Relaxed structures: In2Si2O7

In In2Si2O7, one In atom in 6 was replaced by Ge, Hf or Hg. All runs used one cell of 33 atoms, in which the atoms and the lattice relaxed.

Ge substituting for In in In2Si2O7 (C2/m), 1 in 6, spin-polarized, relaxed in r2SCAN:
{"group": "C2", "cell": {"a": 12.606, "b": 8.603, "c": 7.242, "beta": 94.35}, "sites": [["Ge", "2b", 0, 0.3451, 0.5], ["In", "2b", 0, 0.9697, 0.5], ["In", "4c", 0.1649, 0.4747, 0.1692], ["In", "4c", 0.1659, 0.861, 0.1638], ["O", "2a", 0, 0.1741, 0], ["O", "4c", 0.0039, 0.505, 0.2632], ["O", "4c", 0.0057, 0.8198, 0.2708], ["O", "4c", 0.0526, 0.1742, 0.6633], ["O", "4c", 0.1109, 0.6678, 0.9985], ["O", "4c", 0.1563, 0.3189, 0.396], ["O", "4c", 0.1609, 0.0079, 0.3992], ["O", "4c", 0.1678, 0.6679, 0.6664], ["O", "4c", 0.1691, 0.0131, 0.931], ["O", "4c", 0.1733, 0.3263, 0.936], ["O", "4c", 0.2262, 0.6676, 0.3333], ["Si", "4c", 0.064, 0.6633, 0.7836], ["Si", "4c", 0.1027, 0.1724, 0.8805], ["Si", "4c", 0.2291, 0.1657, 0.4511]]}

Ge substituting for In in In2Si2O7 (C2/m), 1 in 6, spin-polarized, relaxed in PBEsol:
{"group": "C2", "cell": {"a": 12.621, "b": 8.619, "c": 7.24, "beta": 93.94}, "sites": [["Ge", "2b", 0, 0.3491, 0.5], ["In", "2b", 0, 0.9707, 0.5], ["In", "4c", 0.1652, 0.4737, 0.1696], ["In", "4c", 0.1657, 0.8601, 0.1636], ["O", "2a", 0, 0.1724, 0], ["O", "4c", 0.0033, 0.5046, 0.2708], ["O", "4c", 0.006, 0.8207, 0.2701], ["O", "4c", 0.054, 0.1729, 0.6624], ["O", "4c", 0.1091, 0.6652, 0.0002], ["O", "4c", 0.1554, 0.3218, 0.3991], ["O", "4c", 0.1608, 0.0078, 0.3985], ["O", "4c", 0.1692, 0.6721, 0.6679], ["O", "4c", 0.1699, 0.0108, 0.931], ["O", "4c", 0.1734, 0.326, 0.9364], ["O", "4c", 0.2266, 0.6672, 0.3315], ["Si", "4c", 0.0638, 0.6637, 0.7832], ["Si", "4c", 0.1035, 0.1707, 0.8799], ["Si", "4c", 0.2278, 0.1667, 0.4523]]}

Ge substituting for In in In2Si2O7 (C2/m), 1 in 6, spin-polarized, relaxed in r2SCAN+rVV10:
{"group": "C2", "cell": {"a": 12.567, "b": 8.565, "c": 7.238, "beta": 94.36}, "sites": [["Ge", "2b", 0, 0.3462, 0.5], ["In", "2b", 0, 0.9692, 0.5], ["In", "4c", 0.165, 0.4739, 0.1692], ["In", "4c", 0.1658, 0.8618, 0.1637], ["O", "2a", 0, 0.1737, 0], ["O", "4c", 0.0037, 0.504, 0.2625], ["O", "4c", 0.0057, 0.8203, 0.2699], ["O", "4c", 0.0523, 0.1743, 0.6628], ["O", "4c", 0.1111, 0.6676, 0.9991], ["O", "4c", 0.156, 0.3196, 0.3972], ["O", "4c", 0.1611, 0.0073, 0.4003], ["O", "4c", 0.1679, 0.6685, 0.6665], ["O", "4c", 0.1691, 0.0123, 0.9297], ["O", "4c", 0.1733, 0.3268, 0.9352], ["O", "4c", 0.2259, 0.6677, 0.3327], ["Si", "4c", 0.064, 0.6632, 0.7843], ["Si", "4c", 0.1026, 0.1723, 0.8795], ["Si", "4c", 0.2292, 0.1659, 0.4519]]}

Ge substituting for In in In2Si2O7 (C2/m), 1 in 6, spin-polarized, relaxed in HSE06:
{"group": "C2", "cell": {"a": 12.615, "b": 8.616, "c": 7.219, "beta": 94.18}, "sites": [["Ge", "2b", 0, 0.3449, 0.5], ["In", "2b", 0, 0.9706, 0.5], ["In", "4c", 0.1645, 0.4753, 0.1694], ["In", "4c", 0.1661, 0.86, 0.1637], ["O", "2a", 0, 0.1733, 0], ["O", "4c", 0.0041, 0.5062, 0.2663], ["O", "4c", 0.0057, 0.8197, 0.2719], ["O", "4c", 0.0533, 0.1738, 0.6636], ["O", "4c", 0.1102, 0.6675, 0.9985], ["O", "4c", 0.1562, 0.3188, 0.3953], ["O", "4c", 0.1607, 0.0085, 0.3976], ["O", "4c", 0.1679, 0.6684, 0.6665], ["O", "4c", 0.1696, 0.0134, 0.9328], ["O", "4c", 0.1733, 0.3256, 0.9376], ["O", "4c", 0.2266, 0.6673, 0.3333], ["Si", "4c", 0.0636, 0.6636, 0.7827], ["Si", "4c", 0.1032, 0.1718, 0.8813], ["Si", "4c", 0.2286, 0.1658, 0.4505]]}

Ge substituting for In in In2Si2O7 (C2/m), 1 in 6, spin-polarized, relaxed in HISS:
{"group": "C2", "cell": {"a": 12.544, "b": 8.562, "c": 7.184, "beta": 94.14}, "sites": [["Ge", "2b", 0, 0.3427, 0.5], ["In", "2b", 0, 0.9696, 0.5], ["In", "4c", 0.1642, 0.4755, 0.1692], ["In", "4c", 0.1662, 0.8606, 0.1637], ["O", "2a", 0, 0.1739, 0], ["O", "4c", 0.0045, 0.506, 0.2629], ["O", "4c", 0.0057, 0.8197, 0.272], ["O", "4c", 0.0527, 0.1745, 0.6632], ["O", "4c", 0.1109, 0.6686, 0.9985], ["O", "4c", 0.156, 0.3179, 0.3946], ["O", "4c", 0.1605, 0.0082, 0.398], ["O", "4c", 0.1676, 0.6671, 0.6661], ["O", "4c", 0.1694, 0.0139, 0.9327], ["O", "4c", 0.1733, 0.3262, 0.9373], ["O", "4c", 0.2267, 0.6674, 0.3332], ["Si", "4c", 0.0635, 0.6634, 0.7836], ["Si", "4c", 0.1031, 0.1725, 0.8808], ["Si", "4c", 0.2288, 0.1655, 0.4507]]}

Hf substituting for In in In2Si2O7 (C2/m), 1 in 6, relaxed in r2SCAN:
{"group": "C2", "cell": {"a": 12.717, "b": 8.672, "c": 7.298, "beta": 94.95}, "sites": [["Hf", "2b", 0, 0.3572, 0.5], ["In", "2b", 0, 0.9687, 0.5], ["In", "4c", 0.1634, 0.8557, 0.1667], ["In", "4c", 0.1735, 0.4701, 0.1661], ["O", "2a", 0, 0.1756, 0], ["O", "4c", 0.0034, 0.8187, 0.2693], ["O", "4c", 0.0062, 0.5111, 0.7107], ["O", "4c", 0.0552, 0.1716, 0.6684], ["O", "4c", 0.108, 0.6584, 0.0013], ["O", "4c", 0.1524, 0.3219, 0.406], ["O", "4c", 0.1594, 0.0112, 0.3964], ["O", "4c", 0.1677, 0.0094, 0.9354], ["O", "4c", 0.1755, 0.3197, 0.9344], ["O", "4c", 0.1776, 0.685, 0.6823], ["O", "4c", 0.2214, 0.6639, 0.3401], ["Si", "4c", 0.0694, 0.6672, 0.7834], ["Si", "4c", 0.1026, 0.168, 0.8845], ["Si", "4c", 0.2272, 0.1673, 0.4488]]}

Hf substituting for In in In2Si2O7 (C2/m), 1 in 6, relaxed in PBEsol:
{"group": "C2", "cell": {"a": 12.723, "b": 8.684, "c": 7.298, "beta": 94.59}, "sites": [["Hf", "2b", 0, 0.3573, 0.5], ["In", "2b", 0, 0.9688, 0.5], ["In", "4c", 0.1635, 0.8559, 0.1662], ["In", "4c", 0.1732, 0.4704, 0.1666], ["O", "2a", 0, 0.1749, 0], ["O", "4c", 0.0037, 0.8197, 0.2686], ["O", "4c", 0.005, 0.5103, 0.711], ["O", "4c", 0.0557, 0.1728, 0.6668], ["O", "4c", 0.1072, 0.6581, 0.0031], ["O", "4c", 0.1523, 0.3226, 0.4056], ["O", "4c", 0.1591, 0.0101, 0.397], ["O", "4c", 0.168, 0.0085, 0.9341], ["O", "4c", 0.1756, 0.321, 0.9346], ["O", "4c", 0.1773, 0.6839, 0.6824], ["O", "4c", 0.2222, 0.6643, 0.3384], ["Si", "4c", 0.0685, 0.6668, 0.7843], ["Si", "4c", 0.1032, 0.1681, 0.8837], ["Si", "4c", 0.2267, 0.1671, 0.4494]]}

Hf substituting for In in In2Si2O7 (C2/m), 1 in 6, relaxed in r2SCAN+rVV10:
{"group": "C2", "cell": {"a": 12.666, "b": 8.64, "c": 7.291, "beta": 94.95}, "sites": [["Hf", "2b", 0, 0.3576, 0.5], ["In", "2b", 0, 0.968, 0.5], ["In", "4c", 0.1638, 0.8567, 0.1663], ["In", "4c", 0.1725, 0.4695, 0.1666], ["O", "2a", 0, 0.1745, 0], ["O", "4c", 0.0037, 0.8198, 0.2679], ["O", "4c", 0.0044, 0.5112, 0.7119], ["O", "4c", 0.0549, 0.1716, 0.6677], ["O", "4c", 0.1081, 0.6585, 0.0018], ["O", "4c", 0.1529, 0.3224, 0.4069], ["O", "4c", 0.1597, 0.0105, 0.3975], ["O", "4c", 0.1682, 0.0088, 0.9339], ["O", "4c", 0.175, 0.3207, 0.9334], ["O", "4c", 0.1769, 0.6842, 0.6817], ["O", "4c", 0.2211, 0.6641, 0.3392], ["Si", "4c", 0.0688, 0.6673, 0.7843], ["Si", "4c", 0.1027, 0.1677, 0.8837], ["Si", "4c", 0.2276, 0.1671, 0.4497]]}

Hg substituting for In in In2Si2O7 (C2/m), 1 in 6, spin-polarized, relaxed in r2SCAN:
{"group": "C2", "cell": {"a": 12.763, "b": 8.668, "c": 7.26, "beta": 94.97}, "sites": [["Hg", "2b", 0, 0.3678, 0.5], ["In", "2b", 0, 0.9768, 0.5], ["In", "4c", 0.1656, 0.8597, 0.1715], ["In", "4c", 0.1735, 0.4768, 0.1622], ["O", "2a", 0, 0.1915, 0], ["O", "4c", 0.0036, 0.82, 0.2752], ["O", "4c", 0.0133, 0.5095, 0.2552], ["O", "4c", 0.0572, 0.1669, 0.6694], ["O", "4c", 0.1114, 0.6704, 0.996], ["O", "4c", 0.1573, 0.635, 0.6561], ["O", "4c", 0.1595, 0.0109, 0.3976], ["O", "4c", 0.1671, 0.0187, 0.9455], ["O", "4c", 0.1754, 0.3289, 0.9297], ["O", "4c", 0.1782, 0.3176, 0.3746], ["O", "4c", 0.2251, 0.6673, 0.3355], ["Si", "4c", 0.0615, 0.6626, 0.7824], ["Si", "4c", 0.1026, 0.1764, 0.8865], ["Si", "4c", 0.2355, 0.161, 0.445]]}

Hg substituting for In in In2Si2O7 (C2/m), 1 in 6, spin-polarized, relaxed in PBEsol:
{"group": "C2", "cell": {"a": 12.763, "b": 8.679, "c": 7.264, "beta": 94.56}, "sites": [["Hg", "2b", 0, 0.3678, 0.5], ["In", "2b", 0, 0.9768, 0.5], ["In", "4c", 0.1657, 0.8598, 0.1714], ["In", "4c", 0.1731, 0.4763, 0.1626], ["O", "2a", 0, 0.1905, 0], ["O", "4c", 0.0043, 0.8211, 0.2745], ["O", "4c", 0.0132, 0.5081, 0.2546], ["O", "4c", 0.0584, 0.1667, 0.6676], ["O", "4c", 0.1105, 0.6702, 0.9979], ["O", "4c", 0.1575, 0.6372, 0.6566], ["O", "4c", 0.1595, 0.0102, 0.398], ["O", "4c", 0.1676, 0.0171, 0.9445], ["O", "4c", 0.1756, 0.3292, 0.9301], ["O", "4c", 0.1769, 0.3191, 0.3773], ["O", "4c", 0.2258, 0.6672, 0.3338], ["Si", "4c", 0.0606, 0.6629, 0.7835], ["Si", "4c", 0.1032, 0.1757, 0.8854], ["Si", "4c", 0.2348, 0.1617, 0.446]]}

Hg substituting for In in In2Si2O7 (C2/m), 1 in 6, spin-polarized, relaxed in r2SCAN+rVV10:
{"group": "C2", "cell": {"a": 12.715, "b": 8.639, "c": 7.252, "beta": 94.98}, "sites": [["Hg", "2b", 0, 0.3685, 0.5], ["In", "2b", 0, 0.9764, 0.5], ["In", "4c", 0.1652, 0.8603, 0.1714], ["In", "4c", 0.1738, 0.4764, 0.1619], ["O", "2a", 0, 0.1939, 0], ["O", "4c", 0.0034, 0.8202, 0.2745], ["O", "4c", 0.0135, 0.5085, 0.2543], ["O", "4c", 0.0567, 0.1674, 0.6689], ["O", "4c", 0.1118, 0.6704, 0.996], ["O", "4c", 0.157, 0.6336, 0.655], ["O", "4c", 0.1593, 0.0101, 0.3989], ["O", "4c", 0.1666, 0.0187, 0.945], ["O", "4c", 0.1757, 0.33, 0.9284], ["O", "4c", 0.1782, 0.3177, 0.375], ["O", "4c", 0.2252, 0.6674, 0.3347], ["Si", "4c", 0.0615, 0.6621, 0.7827], ["Si", "4c", 0.1025, 0.1773, 0.8857], ["Si", "4c", 0.2355, 0.1607, 0.4459]]}

Hg substituting for In in In2Si2O7 (C2/m), 1 in 6, spin-polarized, relaxed in HSE06:
{"group": "C2", "cell": {"a": 12.797, "b": 8.668, "c": 7.233, "beta": 95.0}, "sites": [["Hg", "2b", 0, 0.3657, 0.5], ["In", "2b", 0, 0.977, 0.5], ["In", "4c", 0.1656, 0.8589, 0.1709], ["In", "4c", 0.1737, 0.4771, 0.163], ["O", "2a", 0, 0.1907, 0], ["O", "4c", 0.0034, 0.8199, 0.2756], ["O", "4c", 0.0128, 0.5098, 0.2605], ["O", "4c", 0.0564, 0.1682, 0.6691], ["O", "4c", 0.1104, 0.6691, 0.9967], ["O", "4c", 0.1583, 0.6368, 0.6577], ["O", "4c", 0.1592, 0.0114, 0.3959], ["O", "4c", 0.1669, 0.0185, 0.9454], ["O", "4c", 0.1755, 0.3281, 0.9314], ["O", "4c", 0.1779, 0.3179, 0.3744], ["O", "4c", 0.2254, 0.6673, 0.3357], ["Si", "4c", 0.0616, 0.6627, 0.7816], ["Si", "4c", 0.1027, 0.1762, 0.8871], ["Si", "4c", 0.235, 0.1613, 0.444]]}

Hg substituting for In in In2Si2O7 (C2/m), 1 in 6, spin-polarized, relaxed in HISS:
{"group": "C2", "cell": {"a": 12.735, "b": 8.609, "c": 7.19, "beta": 94.92}, "sites": [["Hg", "2b", 0, 0.3648, 0.5], ["In", "2b", 0, 0.977, 0.5], ["In", "4c", 0.1654, 0.8591, 0.1703], ["In", "4c", 0.1736, 0.4773, 0.1631], ["O", "2a", 0, 0.1902, 0], ["O", "4c", 0.0036, 0.8193, 0.2763], ["O", "4c", 0.0127, 0.5093, 0.2635], ["O", "4c", 0.0552, 0.1699, 0.6688], ["O", "4c", 0.11, 0.6686, 0.9966], ["O", "4c", 0.1586, 0.6369, 0.6574], ["O", "4c", 0.159, 0.0113, 0.3963], ["O", "4c", 0.1666, 0.0182, 0.9443], ["O", "4c", 0.1755, 0.3282, 0.9317], ["O", "4c", 0.1779, 0.3179, 0.3742], ["O", "4c", 0.2258, 0.6676, 0.335], ["Si", "4c", 0.0617, 0.6623, 0.7812], ["Si", "4c", 0.1026, 0.1766, 0.8865], ["Si", "4c", 0.2348, 0.1613, 0.4448]]}
